Relaxed structures: PbCdF4

A uniaxial stress strained PbCdF4 along [110]. Positive strain is tensile. Indices refer to the conventional cell of the ordered crystal (P4/mmm). On the cubic axes of the simpler crystal in which Cd and Pb aren't told apart, [110] is of the type <100>. The atoms and the rest of the lattice relaxed, so that the only stress is the imposed one.

PbCdF4 (P4/mmm), -1.5% uniaxial strain along [110], relaxed in PBE (VASP):
{"group": "Cmmm", "cell": {"a": 5.61, "b": 5.72, "c": 5.846}, "sites": [["Cd", "2a", 0, 0, 0], ["F", "8m", 0.25, 0.25, 0.2311], ["Pb", "2c", 0, 0.5, 0.5]]}

PbCdF4 (P4/mmm), +1.5% uniaxial strain along [110], relaxed in PBE (VASP):
{"group": "Cmmm", "cell": {"a": 5.671, "b": 5.781, "c": 5.796}, "sites": [["Cd", "2a", 0, 0, 0], ["F", "8m", 0.25, 0.25, 0.2316], ["Pb", "2c", 0, 0.5, 0.5]]}

PbCdF4 (P4/mmm), +3% uniaxial strain along [110], relaxed in PBE (VASP):
{"group": "Cmmm", "cell": {"a": 5.648, "b": 5.866, "c": 5.771}, "sites": [["Cd", "2a", 0, 0, 0], ["F", "8m", 0.25, 0.25, 0.2319], ["Pb", "2c", 0, 0.5, 0.5]]}

PbCdF4 (P4/mmm), +3% uniaxial strain along [110], other dimensions held, relaxed in PBE (VASP):
{"group": "Cmmm", "cell": {"a": 5.695, "b": 5.866, "c": 5.822}, "sites": [["Cd", "2a", 0, 0, 0], ["F", "8m", 0.25, 0.25, 0.2321], ["Pb", "2c", 0, 0.5, 0.5]]}
